Relaxed structures: In7Sn3

In In7Sn3, one In atom in 28 (6-fold site) was replaced by Mg or Hg. All runs used one cell of 40 atoms, in which the atoms and the lattice relaxed.

In7Sn3 (P63mc), relaxed in vdW-DF2 (VASP):
{"group": "P6_3mc", "cell": {"a": 11.21, "c": 6.337}, "sites": [["In", "2b", "1/3", "2/3", 0.9771], ["In", "6c", 0.0818, 0.5409, 0.3652], ["In", "6c", 0.1248, 0.2495, 0.1942], ["Sn", "6c", 0.1908, 0.3817, 0.7014]]}

Mg substituting for In (6-fold site) in In7Sn3 (P63mc), 1 in 28, relaxed in PBEsol (our DFT code) (doubtful: the cells may differ in a second way, such as a distortion that only some of them made, so their differences needn't come from the stated change):
{"group": "P3m1", "cell": {"a": 10.232, "c": 11.834}, "sites": [["In", "1b", "1/3", "2/3", 0.9599], ["In", "1c", "2/3", "1/3", 0.268], ["In", "1c", "2/3", "1/3", 0.7221], ["In", "3d", 0.0497, 0.5248, 0.8221], ["In", "3d", 0.1039, 0.2078, 0.893], ["In", "3d", 0.1139, 0.5569, 0.3169], ["In", "3d", 0.1347, 0.2693, 0.4145], ["In", "3d", 0.2118, 0.1059, 0.1615], ["In", "3d", 0.2911, 0.1455, 0.657], ["In", "3d", 0.5244, 0.0489, 0.5528], ["In", "3d", 0.539, 0.078, 0.0986], ["Mg", "1b", "1/3", "2/3", 0.5294], ["Sn", "3d", 0.1875, 0.375, 0.6644], ["Sn", "3d", 0.1981, 0.3962, 0.1139], ["Sn", "3d", 0.3757, 0.1879, 0.3878], ["Sn", "3d", 0.4141, 0.207, 0.9178]]}

Mg substituting for In (6-fold site) in In7Sn3 (P63mc), 1 in 28, relaxed in vdW-DF2 (VASP) (doubtful: the cells may differ in a second way, such as a distortion that only some of them made, so their differences needn't come from the stated change):
{"group": "P3m1", "cell": {"a": 11.016, "c": 12.999}, "sites": [["In", "1b", "1/3", "2/3", 0.9677], ["In", "1c", "2/3", "1/3", 0.282], ["In", "1c", "2/3", "1/3", 0.7517], ["In", "3d", 0.055, 0.5275, 0.8179], ["In", "3d", 0.1103, 0.2206, 0.891], ["In", "3d", 0.1182, 0.5591, 0.3177], ["In", "3d", 0.1366, 0.2732, 0.4268], ["In", "3d", 0.2155, 0.1078, 0.1511], ["In", "3d", 0.2841, 0.142, 0.6599], ["In", "3d", 0.54, 0.0799, 0.0968], ["In", "3d", 0.5421, 0.0843, 0.5422], ["Mg", "1b", "1/3", "2/3", 0.5417], ["Sn", "3d", 0.1902, 0.3804, 0.6602], ["Sn", "3d", 0.1998, 0.3996, 0.1188], ["Sn", "3d", 0.3537, 0.1768, 0.3726], ["Sn", "3d", 0.4024, 0.2012, 0.9245]]}

Mg substituting for In (6-fold site) in In7Sn3 (P63mc), 1 in 28, relaxed in r2SCAN (our DFT code) (doubtful: the cells may differ in a second way, such as a distortion that only some of them made, so their differences needn't come from the stated change):
{"group": "P3m1", "cell": {"a": 10.329, "c": 12.048}, "sites": [["In", "1b", "1/3", "2/3", 0.9645], ["In", "1c", "2/3", "1/3", 0.2834], ["In", "1c", "2/3", "1/3", 0.7299], ["In", "3d", 0.057, 0.5285, 0.8178], ["In", "3d", 0.0999, 0.1999, 0.8871], ["In", "3d", 0.1249, 0.5624, 0.3075], ["In", "3d", 0.145, 0.2901, 0.4223], ["In", "3d", 0.2051, 0.1025, 0.1678], ["In", "3d", 0.3171, 0.1585, 0.6565], ["In", "3d", 0.5211, 0.0423, 0.542], ["In", "3d", 0.5415, 0.083, 0.1057], ["Mg", "1b", "1/3", "2/3", 0.545], ["Sn", "3d", 0.1806, 0.3612, 0.6685], ["Sn", "3d", 0.1916, 0.3832, 0.0978], ["Sn", "3d", 0.3623, 0.1812, 0.3862], ["Sn", "3d", 0.4126, 0.2063, 0.9267]]}

Mg substituting for In (6-fold site) in In7Sn3 (P63mc), 1 in 28, relaxed in HSE06 (our DFT code) (doubtful: the cells may differ in a second way, such as a distortion that only some of them made, so their differences needn't come from the stated change):
{"group": "P3m1", "cell": {"a": 10.349, "c": 12.032}, "sites": [["In", "1b", "1/3", "2/3", 0.9625], ["In", "1c", "2/3", "1/3", 0.2891], ["In", "1c", "2/3", "1/3", 0.7268], ["In", "3d", 0.0516, 0.5258, 0.8206], ["In", "3d", 0.1013, 0.2027, 0.8888], ["In", "3d", 0.1194, 0.5597, 0.3082], ["In", "3d", 0.1443, 0.2885, 0.4223], ["In", "3d", 0.2066, 0.1033, 0.1623], ["In", "3d", 0.3026, 0.1513, 0.6574], ["In", "3d", 0.5251, 0.0503, 0.5447], ["In", "3d", 0.5441, 0.0882, 0.105], ["Mg", "1b", "1/3", "2/3", 0.5387], ["Sn", "3d", 0.1847, 0.3694, 0.6686], ["Sn", "3d", 0.1944, 0.3889, 0.1019], ["Sn", "3d", 0.3604, 0.1802, 0.3838], ["Sn", "3d", 0.4136, 0.2068, 0.9243]]}

Hg substituting for In (6-fold site) in In7Sn3 (P63mc), 1 in 28, relaxed in PBEsol (our DFT code):
{"group": "P3m1", "cell": {"a": 10.235, "c": 11.738}, "sites": [["Hg", "1b", "1/3", "2/3", 0.4883], ["In", "1b", "1/3", "2/3", 0.9907], ["In", "1c", "2/3", "1/3", 0.2326], ["In", "1c", "2/3", "1/3", 0.7447], ["In", "3d", 0.073, 0.5365, 0.8217], ["In", "3d", 0.0761, 0.5381, 0.3307], ["In", "3d", 0.1103, 0.2206, 0.406], ["In", "3d", 0.1165, 0.2331, 0.9048], ["In", "3d", 0.2255, 0.1128, 0.6584], ["In", "3d", 0.2274, 0.1137, 0.154], ["In", "3d", 0.532, 0.064, 0.0749], ["In", "3d", 0.5381, 0.0763, 0.5757], ["Sn", "3d", 0.1992, 0.3984, 0.1506], ["Sn", "3d", 0.2006, 0.4011, 0.639], ["Sn", "3d", 0.3968, 0.1984, 0.8987], ["Sn", "3d", 0.4014, 0.2007, 0.3937]]}

Hg substituting for In (6-fold site) in In7Sn3 (P63mc), 1 in 28, relaxed in HSE06 (our DFT code):
{"group": "P3m1", "cell": {"a": 10.373, "c": 11.881}, "sites": [["Hg", "1b", "1/3", "2/3", 0.4863], ["In", "1b", "1/3", "2/3", 0], ["In", "1c", "2/3", "1/3", 0.235], ["In", "1c", "2/3", "1/3", 0.7515], ["In", "3d", 0.0738, 0.5369, 0.3284], ["In", "3d", 0.08, 0.54, 0.8184], ["In", "3d", 0.1097, 0.2194, 0.4049], ["In", "3d", 0.1211, 0.2423, 0.9085], ["In", "3d", 0.2234, 0.1117, 0.6602], ["In", "3d", 0.2393, 0.1197, 0.1552], ["In", "3d", 0.533, 0.066, 0.0691], ["In", "3d", 0.5392, 0.0784, 0.5772], ["Sn", "3d", 0.1961, 0.3922, 0.1534], ["Sn", "3d", 0.1989, 0.3978, 0.6344], ["Sn", "3d", 0.3893, 0.1946, 0.8951], ["Sn", "3d", 0.4019, 0.201, 0.3979]]}
